Relaxed structures: Ta2WN3

One point defect at a time was put into Ta2WN3: N vacancy (next to 3 Ta and 3 W); N vacancy (next to 6 Ta); W vacancy. The perfect cell has 24 atoms. Its lattice was held, and the atoms relaxed.

A neutral N vacancy (next to 3 Ta and 3 W) in Ta2WN3 (P-6m2), 24-atom cell, relaxed in r2SCAN:
{"group": "P3m1", "cell": {"a": 5.833, "c": 8.61}, "sites": [["N", "1b", "1/3", "2/3", 0.0021], ["N", "1b", "1/3", "2/3", 0.3428], ["N", "3d", 0.3276, 0.1638, 0.3365], ["N", "3d", 0.3322, 0.1661, 0.6595], ["N", "3d", 0.3327, 0.1664, 0.0016], ["Ta", "1a", 0, 0, 0.1674], ["Ta", "1a", 0, 0, 0.8315], ["Ta", "3d", 0.0003, 0.5001, 0.168], ["Ta", "3d", 0.0025, 0.5013, 0.8304], ["W", "1a", 0, 0, 0.4984], ["W", "3d", 0.0011, 0.5006, 0.502]]}

A neutral N vacancy (next to 3 Ta and 3 W) in Ta2WN3 (P-6m2), 24-atom cell, relaxed in PBEsol:
{"group": "P3m1", "cell": {"a": 5.806, "c": 8.576}, "sites": [["N", "1b", "1/3", "2/3", 0.0011], ["N", "1b", "1/3", "2/3", 0.343], ["N", "3d", 0.3285, 0.1643, 0.3366], ["N", "3d", 0.3321, 0.1661, 0.6598], ["N", "3d", 0.3332, 0.1666, 0.0015], ["Ta", "1a", 0, 0, 0.1675], ["Ta", "1a", 0, 0, 0.8313], ["Ta", "3d", 0.0002, 0.5001, 0.1681], ["Ta", "3d", 0.0021, 0.501, 0.8308], ["W", "1a", 0, 0, 0.4983], ["W", "3d", 0.001, 0.5005, 0.5016]]}

A neutral N vacancy (next to 6 Ta) in Ta2WN3 (P-6m2), 24-atom cell, relaxed in r2SCAN:
{"group": "P-6m2", "cell": {"a": 5.833, "c": 8.61}, "sites": [["N", "2g", 0, 0, 0.3368], ["N", "3j", 0.5003, 0.0007, 0], ["N", "6n", 0.5, 0, 0.3408], ["Ta", "2i", "2/3", "1/3", 0.1673], ["Ta", "6n", 0.1667, 0.3335, 0.167], ["W", "1f", "2/3", "1/3", 0.5], ["W", "3k", 0.166, 0.332, 0.5]]}

A neutral N vacancy (next to 6 Ta) in Ta2WN3 (P-6m2), 24-atom cell, relaxed in PBEsol:
{"group": "P-6m2", "cell": {"a": 5.806, "c": 8.576}, "sites": [["N", "2g", 0, 0, 0.3355], ["N", "3j", 0.5004, 0.0009, 0], ["N", "6n", 0.0003, 0.5002, 0.3402], ["Ta", "2i", "2/3", "1/3", 0.1675], ["Ta", "6n", 0.1669, 0.3337, 0.1672], ["W", "1f", "2/3", "1/3", 0.5], ["W", "3k", 0.1659, 0.3319, 0.5]]}

A neutral W vacancy in Ta2WN3 (P-6m2), 24-atom cell, relaxed in r2SCAN:
{"group": "P-6m2", "cell": {"a": 5.833, "c": 8.61}, "sites": [["N", "1a", 0, 0, 0], ["N", "2g", 0, 0, 0.344], ["N", "3j", 0.5008, 0.0016, 0], ["N", "6n", 0.0104, 0.5052, 0.3347], ["Ta", "2i", "2/3", "1/3", 0.1799], ["Ta", "6n", 0.1684, 0.3368, 0.1684], ["W", "3k", 0.1684, 0.3368, 0.5]]}

A neutral W vacancy in Ta2WN3 (P-6m2), 24-atom cell, relaxed in PBEsol:
{"group": "P-6m2", "cell": {"a": 5.806, "c": 8.576}, "sites": [["N", "1c", "1/3", "2/3", 0], ["N", "2h", "1/3", "2/3", 0.344], ["N", "3j", 0.3315, 0.1658, 0], ["N", "6n", 0.3432, 0.1716, 0.3348], ["Ta", "2g", 0, 0, 0.1794], ["Ta", "6n", 0.5017, 0.0035, 0.1684], ["W", "3k", 0.502, 0.004, 0.5]]}
